Relaxed structures: Sr3HfNb2O9

In Sr3HfNb2O9, a fraction x of the Nb atoms was replaced by Ta. Every composition used one cell of 15 atoms with 2 of these sites, and the atoms and the lattice relaxed.

Sr3HfNb2O9 (Cmmm), unstable to distortion according to a learned potential, relaxed in r2SCAN (VASP):
{"group": "Cmmm", "cell": {"a": 5.751, "b": 17.233, "c": 4.054}, "sites": [["Hf", "2a", 0, 0, 0], ["Nb", "4i", 0, 0.3313, 0], ["O", "2d", 0, 0, 0.5], ["O", "4e", 0.25, 0.25, 0], ["O", "4j", 0, 0.3319, 0.5], ["O", "8p", 0.2482, 0.4154, 0], ["Sr", "2c", 0, 0.5, 0.5], ["Sr", "4j", 0, 0.1663, 0.5]]}

Sr3HfNb2O9 (Cmmm), unstable to distortion according to a learned potential, relaxed in PBEsol (VASP):
{"group": "Cmmm", "cell": {"a": 5.726, "b": 17.158, "c": 4.038}, "sites": [["Hf", "2a", 0, 0, 0], ["Nb", "4i", 0, 0.3313, 0], ["O", "2d", 0, 0, 0.5], ["O", "4e", 0.25, 0.25, 0], ["O", "4j", 0, 0.3318, 0.5], ["O", "8p", 0.2477, 0.4152, 0], ["Sr", "2c", 0, 0.5, 0.5], ["Sr", "4j", 0, 0.1665, 0.5]]}

Sr3HfTaNbO9 (Amm2), relaxed in PBEsol (VASP):
{"group": "Amm2", "cell": {"a": 4.039, "b": 5.731, "c": 17.169}, "sites": [["Hf", "2a", 0, 0, 0.0001], ["Nb", "2a", 0, 0, 0.3314], ["O", "2b", 0.5, 0, 0.0014], ["O", "2b", 0.5, 0, 0.3318], ["O", "2b", 0.5, 0, 0.6679], ["O", "4d", 0, 0.2467, 0.5854], ["O", "4d", 0, 0.2479, 0.7491], ["O", "4d", 0, 0.2486, 0.4157], ["Sr", "2b", 0.5, 0, 0.1675], ["Sr", "2b", 0.5, 0, 0.4963], ["Sr", "2b", 0.5, 0, 0.8348], ["Ta", "2a", 0, 0, 0.6683]]}

Sr3HfTa2O9 (Cmmm), relaxed in PBEsol (VASP):
{"group": "Cmmm", "cell": {"a": 5.731, "b": 17.163, "c": 4.041}, "sites": [["Hf", "2a", 0, 0, 0], ["O", "2d", 0, 0, 0.5], ["O", "4e", 0.25, 0.25, 0], ["O", "4j", 0, 0.332, 0.5], ["O", "8p", 0.2475, 0.415, 0], ["Sr", "2c", 0, 0.5, 0.5], ["Sr", "4j", 0, 0.166, 0.5], ["Ta", "4i", 0, 0.3316, 0]]}
